Relaxed structures: Cu2HgSnSe4

In Cu2HgSnSe4, every Hg atom was replaced by Mn, Zn or Cd. Each began in the structure of Cu2HgSnSe4, and the atoms and the lattice relaxed within its symmetry.

Cu2MnSnSe4 (I-42m), held on the lattice of Cu2HgSnSe4, spin-polarized, relaxed in PBEsol (VASP):
{"group": "I-42m", "cell": {"a": 5.825, "c": 11.42}, "sites": [["Cu", "4d", 0, 0.5, 0.25], ["Mn", "2a", 0, 0, 0], ["Se", "8i", 0.2414, 0.2414, 0.1366], ["Sn", "2b", 0, 0, 0.5]]}
